TaZr3Si2Ge2 (Pm)

This crystal was modelled from HfTi3Si2Ge2 (Pm; itself made from TiSi by substitution) by replacing Ti by Zr, then replacing Hf by Ta.

Method
GPAW relaxed the cell in PBE, with GPAW's PBE PAW data sets, plane waves to 550 eV, Gaussian smearing of 0.1 eV. A copy was also relaxed with the machine-learned potential PET-MAD-S 1.6.

Computing times, on virtual CPUs of a shared server
Method | k-points | One run
PBE (GPAW) | 7×10×6 | 2.9 min on 8 CPUs
LAK (VASP) | 7×10×6 | not given
PET-MAD-S 1.6 | n/a | under 1 s on 1 CPU
One run is the wall time to compute the 8-atom cell from scratch, at fixed geometry with those k-points, plus any analysis of its bands, orbitals and charges, which differs between methods.

The density of states is a broadened average over interpolated bands, and can be 20% or more from the value at the Fermi level itself.

Structure
data_TaZr3Si2Ge2
_symmetry_space_group_name_H-M 'Pm'
_symmetry_Int_Tables_number 6
_cell_length_a 5.301
_cell_length_b 3.853
_cell_length_c 6.932
_cell_angle_alpha 90
_cell_angle_beta 90.79
_cell_angle_gamma 90
loop_
_atom_site_label
_atom_site_fract_x
_atom_site_fract_y
_atom_site_fract_z
Si1 0.3441 0 0.2926
Si2 0.8509 0.5 0.7117
Zr1 0.828 0 0.4308
Zr2 0.3271 0.5 0.5724
Zr3 0.5662 0.5 0.0743
Ge1 0.5535 0 0.797
Ge2 0.0523 0.5 0.199
Ta1 0.072 0 0.9222

Properties
Method | Formation energy (eV/atom) | Volume per atom (Å³) | Bulk modulus (GPa) | Density of states at E_F (states/eV per atom)
PBE | −0.699 | 17.69 | n/a | 0.43
PET-MAD-S 1.6 | −0.753 | 17.49 | 137 | n/a

It has no band gap in PBE, and the states at the Fermi level are mainly Zr d and Ta d.

Stability
At 0 K, PET-MAD-S 1.6 finds no imaginary vibration in a supercell of 32 atoms.